Relaxed structures: Nb2Pt

In Nb2Pt, every Pt atom was replaced by Cu, Ru or Au. Each began in the structure of Nb2Pt, and the atoms and the lattice relaxed within its symmetry.

Nb2Pt (I4/mcm), relaxed in PBEsol (VASP):
{"group": "I4/mcm", "cell": {"a": 6.345, "c": 5.159}, "sites": [["Nb", "8h", 0.1526, 0.3474, 0.5], ["Pt", "4a", 0, 0, 0.25]]}

Nb2Pt (I4/mcm), relaxed in LDA (GPAW):
{"group": "I4/mcm", "cell": {"a": 6.294, "c": 5.125}, "sites": [["Nb", "8h", 0.1517, 0.3483, 0.5], ["Pt", "4a", 0, 0, 0.25]]}

Nb2Cu (I4/mcm), relaxed in LDA (GPAW):
{"group": "I4/mcm", "cell": {"a": 6.186, "c": 4.782}, "sites": [["Cu", "4a", 0, 0, 0.25], ["Nb", "8h", 0.1548, 0.3452, 0.5]]}

Nb2Ru (I4/mcm), relaxed in PBEsol (VASP):
{"group": "I4/mcm", "cell": {"a": 6.151, "c": 5.336}, "sites": [["Nb", "8h", 0.1587, 0.3413, 0], ["Ru", "4a", 0, 0, 0.25]]}

Nb2Ru (I4/mcm), relaxed in LDA (GPAW):
{"group": "I4/mcm", "cell": {"a": 6.104, "c": 5.286}, "sites": [["Nb", "8h", 0.1579, 0.3421, 0], ["Ru", "4a", 0, 0, 0.25]]}

Nb2Au (I4/mcm), relaxed in PBEsol (VASP) (doubtful: two programs disagree under PBEsol):
{"group": "I4/mcm", "cell": {"a": 6.447, "c": 5.167}, "sites": [["Au", "4a", 0, 0, 0.25], ["Nb", "8h", 0.1461, 0.3539, 0.5]]}

Nb2Au (I4/mcm), relaxed in LDA (GPAW):
{"group": "I4/mcm", "cell": {"a": 6.38, "c": 5.199}, "sites": [["Au", "4a", 0, 0, 0.25], ["Nb", "8h", 0.1442, 0.3558, 0.5]]}

Nb2Cu (I4/mcm), held on the lattice of Nb2Pt, relaxed in r2SCAN (VASP):
{"group": "I4/mcm", "cell": {"a": 6.39, "c": 5.205}, "sites": [["Cu", "4a", 0, 0, 0.25], ["Nb", "8h", 0.1532, 0.3468, 0.5]]}

Nb2Cu (I4/mcm), held on the lattice of Nb2Pt, relaxed in PBEsol (VASP):
{"group": "I4/mcm", "cell": {"a": 6.345, "c": 5.159}, "sites": [["Cu", "4a", 0, 0, 0.25], ["Nb", "8h", 0.1534, 0.3466, 0.5]]}

Nb2Cu (I4/mcm), held on the lattice of Nb2Pt, relaxed in LDA (GPAW):
{"group": "I4/mcm", "cell": {"a": 6.294, "c": 5.125}, "sites": [["Cu", "4a", 0, 0, 0.25], ["Nb", "8h", 0.1533, 0.3467, 0.5]]}
